Relaxed structures: SiC

In SiC, every C atom was replaced by Ge or Sn. Each began in the structure of SiC, and the atoms and the lattice relaxed within its symmetry.

SiC (P63mc), relaxed in LDA+SOC (VASP):
{"group": "P6_3mc", "cell": {"a": 3.067, "c": 15.048}, "sites": [["C", "2a", 0, 0, 0.3744], ["C", "2b", "1/3", "2/3", 0.0415], ["C", "2b", "1/3", "2/3", 0.708], ["Si", "2a", 0, 0, 0.4997], ["Si", "2b", "1/3", "2/3", 0.1665], ["Si", "2b", "1/3", "2/3", 0.833]]}

SiSn (P63mc), relaxed in LDA+SOC (VASP):
{"group": "P6_3mc", "cell": {"a": 4.225, "c": 20.724}, "sites": [["Si", "2a", 0, 0, 0], ["Si", "2b", "1/3", "2/3", 0.1664], ["Si", "2b", "1/3", "2/3", 0.8326], ["Sn", "2a", 0, 0, 0.3744], ["Sn", "2b", "1/3", "2/3", 0.0417], ["Sn", "2b", "1/3", "2/3", 0.708]]}

SiSn (P63mc), relaxed in TPSS (VASP):
{"group": "P6_3mc", "cell": {"a": 4.268, "c": 20.935}, "sites": [["Si", "2a", 0, 0, 0], ["Si", "2b", "1/3", "2/3", 0.1664], ["Si", "2b", "1/3", "2/3", 0.8326], ["Sn", "2a", 0, 0, 0.3744], ["Sn", "2b", "1/3", "2/3", 0.0417], ["Sn", "2b", "1/3", "2/3", 0.708]]}
